Relaxed structures: Na2CO3

Biaxial strain was applied to Na2CO3 in the (0001) plane. Positive strain is tensile. Indices refer to the conventional cell of the ordered crystal (P63/mmc). The atoms and the rest of the lattice relaxed, so that the only stress is the imposed one.

Na2CO3 (P63/mmc), unstable to distortion according to a learned potential, relaxed in HSE06 (our DFT code):
{"group": "P6_3/mmc", "cell": {"a": 5.218, "c": 6.281}, "sites": [["C", "2d", "1/3", "2/3", 0.75], ["Na", "2a", 0, 0, 0], ["Na", "2c", "1/3", "2/3", 0.25], ["O", "6h", 0.1917, 0.3833, 0.75]]}

Na2CO3 (P63/mmc), unstable to distortion according to a learned potential, relaxed in PBEsol (our DFT code):
{"group": "P6_3/mmc", "cell": {"a": 5.221, "c": 6.227}, "sites": [["C", "2d", "1/3", "2/3", 0.75], ["Na", "2a", 0, 0, 0], ["Na", "2c", "1/3", "2/3", 0.25], ["O", "6h", 0.1906, 0.3812, 0.75]]}

Na2CO3 (P63/mmc), unstable to distortion according to a learned potential, relaxed in BEEF-vdW (VASP):
{"group": "P6_3/mmc", "cell": {"a": 5.301, "c": 6.286}, "sites": [["C", "2d", "1/3", "2/3", 0.75], ["Na", "2a", 0, 0, 0], ["Na", "2c", "1/3", "2/3", 0.25], ["O", "6h", 0.1919, 0.3838, 0.75]]}

Na2CO3 (P63/mmc), unstable to distortion according to a learned potential, relaxed in LDA (CP2K):
{"group": "P6_3/mmc", "cell": {"a": 5.152, "c": 5.98}, "sites": [["C", "2d", "1/3", "2/3", 0.75], ["Na", "2a", 0, 0, 0], ["Na", "2c", "1/3", "2/3", 0.25], ["O", "6h", 0.1892, 0.3784, 0.75]]}

Na2CO3 (P63/mmc), -0.5% biaxial strain in the (0001) plane, relaxed in HSE06 (our DFT code):
{"group": "P6_3/mmc", "cell": {"a": 5.192, "c": 6.314}, "sites": [["C", "2d", "1/3", "2/3", 0.75], ["Na", "2a", 0, 0, 0], ["Na", "2c", "1/3", "2/3", 0.25], ["O", "6h", 0.191, 0.3821, 0.75]]}

Na2CO3 (P63/mmc), -0.5% biaxial strain in the (0001) plane, relaxed in PBEsol (our DFT code):
{"group": "P6_3/mmc", "cell": {"a": 5.195, "c": 6.261}, "sites": [["C", "2d", "1/3", "2/3", 0.75], ["Na", "2a", 0, 0, 0], ["Na", "2c", "1/3", "2/3", 0.25], ["O", "6h", 0.19, 0.3799, 0.75]]}

Na2CO3 (P63/mmc), -0.5% biaxial strain in the (0001) plane, relaxed in r2SCAN (our DFT code):
{"group": "P6_3/mmc", "cell": {"a": 5.19, "c": 6.166}, "sites": [["C", "2d", "1/3", "2/3", 0.75], ["Na", "2a", 0, 0, 0], ["Na", "2c", "1/3", "2/3", 0.25], ["O", "6h", 0.1903, 0.3807, 0.75]]}

Na2CO3 (P63/mmc), -0.5% biaxial strain in the (0001) plane, relaxed in BEEF-vdW (VASP):
{"group": "P6_3/mmc", "cell": {"a": 5.275, "c": 6.315}, "sites": [["C", "2d", "1/3", "2/3", 0.75], ["Na", "2a", 0, 0, 0], ["Na", "2c", "1/3", "2/3", 0.25], ["O", "6h", 0.1913, 0.3825, 0.75]]}

Na2CO3 (P63/mmc), -0.5% biaxial strain in the (0001) plane, relaxed in LDA (CP2K):
{"group": "P6_3/mmc", "cell": {"a": 5.126, "c": 6.015}, "sites": [["C", "2d", "1/3", "2/3", 0.75], ["Na", "2a", 0, 0, 0], ["Na", "2c", "1/3", "2/3", 0.25], ["O", "6h", 0.1886, 0.3771, 0.75]]}

Na2CO3 (P63/mmc), -1% biaxial strain in the (0001) plane, relaxed in HSE06 (our DFT code):
{"group": "P6_3/mmc", "cell": {"a": 5.166, "c": 6.348}, "sites": [["C", "2d", "1/3", "2/3", 0.75], ["Na", "2a", 0, 0, 0], ["Na", "2c", "1/3", "2/3", 0.25], ["O", "6h", 0.1904, 0.3808, 0.75]]}

Na2CO3 (P63/mmc), -1% biaxial strain in the (0001) plane, relaxed in PBEsol (our DFT code):
{"group": "P6_3/mmc", "cell": {"a": 5.169, "c": 6.296}, "sites": [["C", "2d", "1/3", "2/3", 0.75], ["Na", "2a", 0, 0, 0], ["Na", "2c", "1/3", "2/3", 0.25], ["O", "6h", 0.1893, 0.3786, 0.75]]}

Na2CO3 (P63/mmc), -1% biaxial strain in the (0001) plane, relaxed in r2SCAN (our DFT code):
{"group": "P6_3/mmc", "cell": {"a": 5.164, "c": 6.201}, "sites": [["C", "2d", "1/3", "2/3", 0.75], ["Na", "2a", 0, 0, 0], ["Na", "2c", "1/3", "2/3", 0.25], ["O", "6h", 0.1897, 0.3794, 0.75]]}

Na2CO3 (P63/mmc), -1% biaxial strain in the (0001) plane, relaxed in BEEF-vdW (VASP):
{"group": "P6_3/mmc", "cell": {"a": 5.248, "c": 6.345}, "sites": [["C", "2d", "1/3", "2/3", 0.75], ["Na", "2a", 0, 0, 0], ["Na", "2c", "1/3", "2/3", 0.25], ["O", "6h", 0.1906, 0.3812, 0.75]]}

Na2CO3 (P63/mmc), -1% biaxial strain in the (0001) plane, relaxed in LDA (CP2K):
{"group": "P6_3/mmc", "cell": {"a": 5.1, "c": 6.05}, "sites": [["C", "2d", "1/3", "2/3", 0.75], ["Na", "2a", 0, 0, 0], ["Na", "2c", "1/3", "2/3", 0.25], ["O", "6h", 0.1879, 0.3758, 0.75]]}

Na2CO3 (P63/mmc), -1.5% biaxial strain in the (0001) plane, relaxed in HSE06 (our DFT code):
{"group": "P6_3/mmc", "cell": {"a": 5.14, "c": 6.382}, "sites": [["C", "2d", "1/3", "2/3", 0.75], ["Na", "2a", 0, 0, 0], ["Na", "2c", "1/3", "2/3", 0.25], ["O", "6h", 0.1897, 0.3795, 0.75]]}

Na2CO3 (P63/mmc), -1.5% biaxial strain in the (0001) plane, relaxed in PBEsol (our DFT code):
{"group": "P6_3/mmc", "cell": {"a": 5.143, "c": 6.332}, "sites": [["C", "2d", "1/3", "2/3", 0.75], ["Na", "2a", 0, 0, 0], ["Na", "2c", "1/3", "2/3", 0.25], ["O", "6h", 0.1887, 0.3773, 0.75]]}

Na2CO3 (P63/mmc), -1.5% biaxial strain in the (0001) plane, relaxed in r2SCAN (our DFT code):
{"group": "P6_3/mmc", "cell": {"a": 5.138, "c": 6.236}, "sites": [["C", "2d", "1/3", "2/3", 0.75], ["Na", "2a", 0, 0, 0], ["Na", "2c", "1/3", "2/3", 0.25], ["O", "6h", 0.189, 0.3781, 0.75]]}

Na2CO3 (P63/mmc), -1.5% biaxial strain in the (0001) plane, relaxed in BEEF-vdW (VASP):
{"group": "P6_3/mmc", "cell": {"a": 5.222, "c": 6.377}, "sites": [["C", "2d", "1/3", "2/3", 0.75], ["Na", "2a", 0, 0, 0], ["Na", "2c", "1/3", "2/3", 0.25], ["O", "6h", 0.19, 0.38, 0.75]]}

Na2CO3 (P63/mmc), -1.5% biaxial strain in the (0001) plane, relaxed in LDA (CP2K):
{"group": "P6_3/mmc", "cell": {"a": 5.074, "c": 6.087}, "sites": [["C", "2d", "1/3", "2/3", 0.75], ["Na", "2a", 0, 0, 0], ["Na", "2c", "1/3", "2/3", 0.25], ["O", "6h", 0.1873, 0.3745, 0.75]]}

Na2CO3 (P63/mmc), -1.5% biaxial strain in the (0001) plane, other dimensions held, relaxed in HSE06 (our DFT code):
{"group": "P6_3/mmc", "cell": {"a": 5.14, "c": 6.283}, "sites": [["C", "2d", "1/3", "2/3", 0.75], ["Na", "2a", 0, 0, 0], ["Na", "2c", "1/3", "2/3", 0.25], ["O", "6h", 0.1898, 0.3796, 0.75]]}

Na2CO3 (P63/mmc), -1.5% biaxial strain in the (0001) plane, other dimensions held, relaxed in PBEsol (our DFT code):
{"group": "P6_3/mmc", "cell": {"a": 5.143, "c": 6.227}, "sites": [["C", "2d", "1/3", "2/3", 0.75], ["Na", "2a", 0, 0, 0], ["Na", "2c", "1/3", "2/3", 0.25], ["O", "6h", 0.1888, 0.3775, 0.75]]}

Na2CO3 (P63/mmc), -1.5% biaxial strain in the (0001) plane, other dimensions held, relaxed in r2SCAN (our DFT code):
{"group": "P6_3/mmc", "cell": {"a": 5.138, "c": 6.132}, "sites": [["C", "2d", "1/3", "2/3", 0.75], ["Na", "2a", 0, 0, 0], ["Na", "2c", "1/3", "2/3", 0.25], ["O", "6h", 0.1892, 0.3783, 0.75]]}

Na2CO3 (P63/mmc), -1.5% biaxial strain in the (0001) plane, other dimensions held, relaxed in BEEF-vdW (VASP):
{"group": "P6_3/mmc", "cell": {"a": 5.222, "c": 6.286}, "sites": [["C", "2d", "1/3", "2/3", 0.75], ["Na", "2a", 0, 0, 0], ["Na", "2c", "1/3", "2/3", 0.25], ["O", "6h", 0.1901, 0.3801, 0.75]]}

Na2CO3 (P63/mmc), -1.5% biaxial strain in the (0001) plane, other dimensions held, relaxed in LDA (CP2K):
{"group": "P6_3/mmc", "cell": {"a": 5.074, "c": 5.98}, "sites": [["C", "2d", "1/3", "2/3", 0.75], ["Na", "2a", 0, 0, 0], ["Na", "2c", "1/3", "2/3", 0.25], ["O", "6h", 0.1874, 0.3748, 0.75]]}
